Monoclinic Ra2SrAl2As4 from first principles

Ra2SrAl2As4 was built from Ba2SrAl2As4 (C2/m) by replacing Ba by Ra.

How was it computed?
PBEsol: plane-wave DFT (VASP), gave the structure
HSE06: hybrid DFT (VASP), at the PBEsol geometry
PET-MAD-S 1.6: machine-learned potential, relaxed for itself
r2SCAN: meta-GGA DFT (VASP), relaxed for itself

Computing times, on virtual CPUs of a shared Intel Xeon server
Method | k-points | One run
PBEsol (VASP) | 7×4×7 | 5.4 min on 2 CPUs
r2SCAN (VASP) | 7×4×7 | 4.1 min on 6 CPUs
HSE06 (VASP) | 8×4×8 | 44 min on 16 CPUs
sX-LDA (VASP) | 4×2×4 | 13 min on 16 CPUs
PET-MAD-S 1.6 | n/a | under 1 s on 1 CPU
One run is the wall time to compute the 9-atom cell from scratch, at fixed geometry with those k-points, plus any analysis of its bands, orbitals and charges, which differs between methods. HSE06 (VASP) takes its exact exchange from every second k-point along each axis.

Spin-orbit coupling is left out of the properties listed below, though the crystal holds Ra.

Where are the atoms?
data_Ra2SrAl2As4
_symmetry_space_group_name_H-M 'C2/m'
_symmetry_Int_Tables_number 12
_cell_length_a 16.325
_cell_length_b 4.21
_cell_length_c 7.96
_cell_angle_alpha 90
_cell_angle_beta 110.36
_cell_angle_gamma 90
loop_
_atom_site_label
_atom_site_fract_x
_atom_site_fract_y
_atom_site_fract_z
Al1 0.3292 0 0.0277
As1 0.2108 0 0.1731
As2 0.4724 0 0.2583
Sr1 0 0 0
Ra1 0.1262 0 0.548

Al has 4 As at 2.42 to 2.59 Å.

What does the calculation predict?
Band gap (eV): PBEsol gives 0.17, HSE06 gives 0.79, r2SCAN gives 0.64
Formation energy (eV/atom): PBEsol gives −0.893, PET-MAD-S 1.6 gives −1.087, r2SCAN gives −1.099
Volume per atom (Å³): PBEsol gives 28.49, PET-MAD-S 1.6 gives 29.98, r2SCAN gives 29.56
Bulk modulus (GPa): PET-MAD-S 1.6 gives 37
Harmonic-mean electron mass (m_e): r2SCAN gives 0.331

What is known of its stability?
At 0 K, PET-MAD-S 1.6 finds no imaginary vibration in a supercell of 18 atoms.